Relaxed structures: Zr5Al2C3

Biaxial strain was applied to Zr5Al2C3 in the (0001) plane. Positive strain is tensile. Indices refer to the conventional cell of the ordered crystal (R-3m). The atoms and the rest of the lattice relaxed, so that the only stress is the imposed one.

Zr5Al2C3 (R-3m), -1% biaxial strain in the (0001) plane, relaxed in PBEsol:
{"group": "C2/m", "cell": {"a": 5.661, "b": 3.268, "c": 17.339, "beta": 96.23}, "sites": [["Al", "4i", 0.0963, 0.5, 0.7891], ["C", "2a", 0, 0, 0], ["C", "4i", 0.1395, 0, 0.4184], ["Zr", "2d", 0, 0.5, 0.5], ["Zr", "4i", 0.191, 0.5, 0.0733], ["Zr", "4i", 0.2167, 0, 0.6505]]}

Zr5Al2C3 (R-3m), -0.5% biaxial strain in the (0001) plane, relaxed in PBEsol:
{"group": "C2/m", "cell": {"a": 5.69, "b": 3.285, "c": 17.291, "beta": 96.28}, "sites": [["Al", "4i", 0.0963, 0.5, 0.7891], ["C", "2a", 0, 0, 0], ["C", "4i", 0.1395, 0, 0.4183], ["Zr", "2d", 0, 0.5, 0.5], ["Zr", "4i", 0.191, 0.5, 0.0733], ["Zr", "4i", 0.2166, 0, 0.6504]]}

Zr5Al2C3 (R-3m), +0.5% biaxial strain in the (0001) plane, relaxed in PBEsol:
{"group": "C2/m", "cell": {"a": 5.747, "b": 3.318, "c": 17.196, "beta": 96.38}, "sites": [["Al", "4i", 0.0963, 0.5, 0.7891], ["C", "2a", 0, 0, 0], ["C", "4i", 0.1394, 0, 0.4181], ["Zr", "2d", 0, 0.5, 0.5], ["Zr", "4i", 0.191, 0.5, 0.0732], ["Zr", "4i", 0.2166, 0, 0.6503]]}

Zr5Al2C3 (R-3m), +1% biaxial strain in the (0001) plane, relaxed in PBEsol:
{"group": "C2/m", "cell": {"a": 5.776, "b": 3.334, "c": 17.15, "beta": 96.43}, "sites": [["Al", "4i", 0.0963, 0.5, 0.7891], ["C", "2a", 0, 0, 0], ["C", "4i", 0.1394, 0, 0.4181], ["Zr", "2d", 0, 0.5, 0.5], ["Zr", "4i", 0.191, 0.5, 0.0732], ["Zr", "4i", 0.2166, 0, 0.6502]]}

Zr5Al2C3 (R-3m), +1% biaxial strain in the (0001) plane, other dimensions held, relaxed in PBEsol:
{"group": "C2/m", "cell": {"a": 5.776, "b": 3.334, "c": 17.244, "beta": 96.4}, "sites": [["Al", "4i", 0.0963, 0.5, 0.789], ["C", "2a", 0, 0, 0], ["C", "4i", 0.1395, 0, 0.4183], ["Zr", "2d", 0, 0.5, 0.5], ["Zr", "4i", 0.1909, 0.5, 0.0729], ["Zr", "4i", 0.2164, 0, 0.6498]]}
